TaNb3P4 (Cc)

TaNb3P4 was derived from TaNb3P4 (C2; itself made from NbP by substitution) by rearranging the Nb and Ta atoms into a pattern of space group Cc.

Method
GPAW relaxed the cell in PBEsol, with GPAW's PBE PAW data sets, plane waves to 450 eV, Gaussian smearing of 0.02 eV. A copy was also relaxed with the machine-learned potential PET-OMAD-S+D3(BJ).

Computing times, on virtual CPUs of a shared server
Method | k-points | One run
PBEsol (GPAW) | 5×4×4 | 7.7 min on 6 CPUs
r2SCAN (VASP) | 5×4×4 | not given
PET-OMAD-S+D3(BJ) | n/a | 1.1 s on 1 CPU
One run is the wall time to compute the 16-atom cell from scratch, at fixed geometry with those k-points, plus any analysis of its bands, orbitals and charges, which differs between methods.

The formation energy's elemental references include orthorhombic P.

Structure
{"space_group": "Cc (No. 9)", "abc_angstrom": [9.373, 9.374, 6.127], "angles": [90, 112.46, 90], "sites": [["P", "4a", 0.1469, 0.4376, 0.3349], ["P", "4a", 0.1467, 0.0625, 0.8345], ["P", "4a", 0.3964, 0.6874, 0.3347], ["P", "4a", 0.3965, 0.1876, 0.3346], ["Nb", "4a", 0.4382, 0.0623, 0.0004], ["Nb", "4a", 0.4381, 0.4374, 0.4999], ["Nb", "4a", 0.1875, 0.6876, 0.4995], ["Ta", "4a", 0.1878, 0.1876, 0.4996]]}

Ta has 6 P at 2.52 Å; Nb has 6 P at 2.52 to 2.53 Å.

Properties
Formation energy (eV/atom): PBEsol gives −1.092, PET-OMAD-S+D3(BJ) gives −1.135
Volume per atom (Å³): PBEsol gives 15.55, PET-OMAD-S+D3(BJ) gives 15.01
Bulk modulus (GPa): PET-OMAD-S+D3(BJ) gives 199

It has no band gap in PBEsol.

Stability
At 0 K, PET-OMAD-S+D3(BJ) finds no imaginary vibration at the zone centre.